Relaxed structures: Hg2Zn2STe3

Hydrostatic pressure was applied to Hg2Zn2STe3. The atoms and the lattice relaxed at each pressure.

Hg2Zn2STe3 (Pm), relaxed in r2SCAN (our DFT code):
{"group": "Pm", "cell": {"a": 7.517, "b": 4.348, "c": 7.635, "beta": 109.01}, "sites": [["Hg", "1a", 0.9945, 0, 0.9891], ["Hg", "1b", 0.4879, 0.5, 0.9696], ["S", "1b", 0.3703, 0.5, 0.6091], ["Te", "1a", 0.3821, 0, 0.1464], ["Te", "1a", 0.8704, 0, 0.6085], ["Te", "1b", 0.8798, 0.5, 0.149], ["Zn", "1a", 0.4841, 0, 0.5137], ["Zn", "1b", 0.0308, 0.5, 0.5146]]}

Hg2Zn2STe3 (Pm), relaxed in LDA (GPAW):
{"group": "Pm", "cell": {"a": 7.357, "b": 4.254, "c": 7.463, "beta": 109.01}, "sites": [["Hg", "1a", 0.9948, 0, 0.9882], ["Hg", "1b", 0.4878, 0.5, 0.9698], ["S", "1b", 0.3707, 0.5, 0.609], ["Te", "1a", 0.3826, 0, 0.1477], ["Te", "1a", 0.8694, 0, 0.6062], ["Te", "1b", 0.8796, 0.5, 0.1493], ["Zn", "1a", 0.4843, 0, 0.5152], ["Zn", "1b", 0.0307, 0.5, 0.5147]]}

Hg2Zn2STe3 (Pm), relaxed in SOGGA (VASP):
{"group": "Pm", "cell": {"a": 7.433, "b": 4.297, "c": 7.528, "beta": 109.02}, "sites": [["Hg", "1a", 0.9941, 0, 0.9876], ["Hg", "1b", 0.4882, 0.5, 0.9703], ["S", "1b", 0.3716, 0.5, 0.6102], ["Te", "1a", 0.3817, 0, 0.1465], ["Te", "1a", 0.869, 0, 0.6054], ["Te", "1b", 0.8797, 0.5, 0.1487], ["Zn", "1a", 0.4834, 0, 0.5156], ["Zn", "1b", 0.0323, 0.5, 0.5158]]}

Hg2Zn2STe3 (Pm), relaxed in optB86b-vdW (VASP):
{"group": "Pm", "cell": {"a": 7.533, "b": 4.356, "c": 7.653, "beta": 108.96}, "sites": [["Hg", "1a", 0.993, 0, 0.9869], ["Hg", "1b", 0.4887, 0.5, 0.9705], ["S", "1b", 0.3714, 0.5, 0.6094], ["Te", "1a", 0.3812, 0, 0.1468], ["Te", "1a", 0.8693, 0, 0.6061], ["Te", "1b", 0.8805, 0.5, 0.1501], ["Zn", "1a", 0.4835, 0, 0.5141], ["Zn", "1b", 0.0324, 0.5, 0.5162]]}

Hg2Zn2STe3 (Pm), relaxed in HSE06 (our DFT code):
{"group": "Pm", "cell": {"a": 7.546, "b": 4.383, "c": 7.599, "beta": 109.16}, "sites": [["Hg", "1a", 0.9917, 0, 0.9891], ["Hg", "1b", 0.4899, 0.5, 0.9764], ["S", "1b", 0.3719, 0.5, 0.6124], ["Te", "1a", 0.3791, 0, 0.1428], ["Te", "1a", 0.8707, 0, 0.6067], ["Te", "1b", 0.8799, 0.5, 0.1454], ["Zn", "1a", 0.4858, 0, 0.5129], ["Zn", "1b", 0.0312, 0.5, 0.5143]]}

Hg2Zn2STe3 (Pm), relaxed in PBEsol+D3 (SIESTA):
{"group": "Pm", "cell": {"a": 7.431, "b": 4.294, "c": 7.53, "beta": 108.93}, "sites": [["Hg", "1a", 0.995, 0, 0.987], ["Hg", "1b", 0.4885, 0.5, 0.9681], ["S", "1b", 0.3728, 0.5, 0.6101], ["Te", "1a", 0.3827, 0, 0.1459], ["Te", "1a", 0.8667, 0, 0.6048], ["Te", "1b", 0.8798, 0.5, 0.1488], ["Zn", "1a", 0.4796, 0, 0.517], ["Zn", "1b", 0.0349, 0.5, 0.5183]]}

Hg2Zn2STe3 (Pm), at 2 GPa, relaxed in r2SCAN (our DFT code):
{"group": "Pm", "cell": {"a": 7.403, "b": 4.283, "c": 7.556, "beta": 108.84}, "sites": [["Hg", "1a", 0.9945, 0, 0.9892], ["Hg", "1b", 0.4849, 0.5, 0.9652], ["S", "1b", 0.3715, 0.5, 0.6074], ["Te", "1a", 0.3837, 0, 0.1482], ["Te", "1a", 0.8706, 0, 0.609], ["Te", "1b", 0.8781, 0.5, 0.1509], ["Zn", "1a", 0.4853, 0, 0.5151], ["Zn", "1b", 0.0314, 0.5, 0.5151]]}

Hg2Zn2STe3 (Pm), at 2 GPa, relaxed in PBEsol (our DFT code):
{"group": "Pm", "cell": {"a": 7.352, "b": 4.251, "c": 7.48, "beta": 108.87}, "sites": [["Hg", "1a", 0.9939, 0, 0.988], ["Hg", "1b", 0.4854, 0.5, 0.9661], ["S", "1b", 0.3725, 0.5, 0.6085], ["Te", "1a", 0.383, 0, 0.148], ["Te", "1a", 0.8696, 0, 0.6065], ["Te", "1b", 0.878, 0.5, 0.1506], ["Zn", "1a", 0.4848, 0, 0.5161], ["Zn", "1b", 0.0328, 0.5, 0.5161]]}

Hg2Zn2STe3 (Pm), at 2 GPa, relaxed in SOGGA (VASP):
{"group": "Pm", "cell": {"a": 7.325, "b": 4.236, "c": 7.452, "beta": 108.83}, "sites": [["Hg", "1a", 0.9929, 0, 0.9872], ["Hg", "1b", 0.4849, 0.5, 0.9663], ["S", "1b", 0.3735, 0.5, 0.6086], ["Te", "1a", 0.3823, 0, 0.1482], ["Te", "1a", 0.8695, 0, 0.6053], ["Te", "1b", 0.8777, 0.5, 0.151], ["Zn", "1a", 0.4851, 0, 0.5167], ["Zn", "1b", 0.0342, 0.5, 0.5166]]}

Hg2Zn2STe3 (Pm), at 2 GPa, relaxed in optB86b-vdW (VASP):
{"group": "Pm", "cell": {"a": 7.408, "b": 4.288, "c": 7.569, "beta": 108.72}, "sites": [["Hg", "1a", 0.9929, 0, 0.9878], ["Hg", "1b", 0.4847, 0.5, 0.965], ["S", "1b", 0.3728, 0.5, 0.607], ["Te", "1a", 0.3829, 0, 0.1486], ["Te", "1a", 0.8701, 0, 0.6072], ["Te", "1b", 0.8779, 0.5, 0.1524], ["Zn", "1a", 0.4855, 0, 0.5155], ["Zn", "1b", 0.0332, 0.5, 0.5167]]}

Hg2Zn2STe3 (Pm), at 2 GPa, relaxed in HSE06 (our DFT code):
{"group": "Pm", "cell": {"a": 7.443, "b": 4.316, "c": 7.515, "beta": 109.06}, "sites": [["Hg", "1a", 0.9898, 0, 0.9873], ["Hg", "1b", 0.4884, 0.5, 0.9739], ["S", "1b", 0.3741, 0.5, 0.6118], ["Te", "1a", 0.3784, 0, 0.144], ["Te", "1a", 0.8704, 0, 0.6053], ["Te", "1b", 0.8794, 0.5, 0.1478], ["Zn", "1a", 0.4863, 0, 0.5141], ["Zn", "1b", 0.0333, 0.5, 0.5159]]}

Hg2Zn2STe3 (Pm), at 4 GPa, relaxed in r2SCAN (our DFT code):
{"group": "Pm", "cell": {"a": 7.275, "b": 4.238, "c": 7.477, "beta": 108.33}, "sites": [["Hg", "1a", 0.9872, 0, 0.9964], ["Hg", "1b", 0.4713, 0.5, 0.9539], ["S", "1b", 0.3788, 0.5, 0.6009], ["Te", "1a", 0.3809, 0, 0.1461], ["Te", "1a", 0.8801, 0, 0.6157], ["Te", "1b", 0.8678, 0.5, 0.1569], ["Zn", "1a", 0.4956, 0, 0.5129], ["Zn", "1b", 0.0382, 0.5, 0.5173]]}

Hg2Zn2STe3 (Pm), at 4 GPa, relaxed in PBEsol (our DFT code):
{"group": "Pm", "cell": {"a": 7.227, "b": 4.206, "c": 7.406, "beta": 108.28}, "sites": [["Hg", "1a", 0.9894, 0, 0.9971], ["Hg", "1b", 0.473, 0.5, 0.9532], ["S", "1b", 0.3778, 0.5, 0.6003], ["Te", "1a", 0.3823, 0, 0.1456], ["Te", "1a", 0.8781, 0, 0.6148], ["Te", "1b", 0.8676, 0.5, 0.1568], ["Zn", "1a", 0.4941, 0, 0.5136], ["Zn", "1b", 0.0377, 0.5, 0.5186]]}

Hg2Zn2STe3 (Pm), at 4 GPa, relaxed in HSE06 (our DFT code):
{"group": "Pm", "cell": {"a": 7.347, "b": 4.263, "c": 7.446, "beta": 108.94}, "sites": [["Hg", "1a", 0.9888, 0, 0.9857], ["Hg", "1b", 0.4866, 0.5, 0.9716], ["S", "1b", 0.3757, 0.5, 0.6114], ["Te", "1a", 0.3787, 0, 0.1456], ["Te", "1a", 0.8701, 0, 0.6041], ["Te", "1b", 0.8788, 0.5, 0.1494], ["Zn", "1a", 0.4865, 0, 0.5154], ["Zn", "1b", 0.0348, 0.5, 0.5168]]}
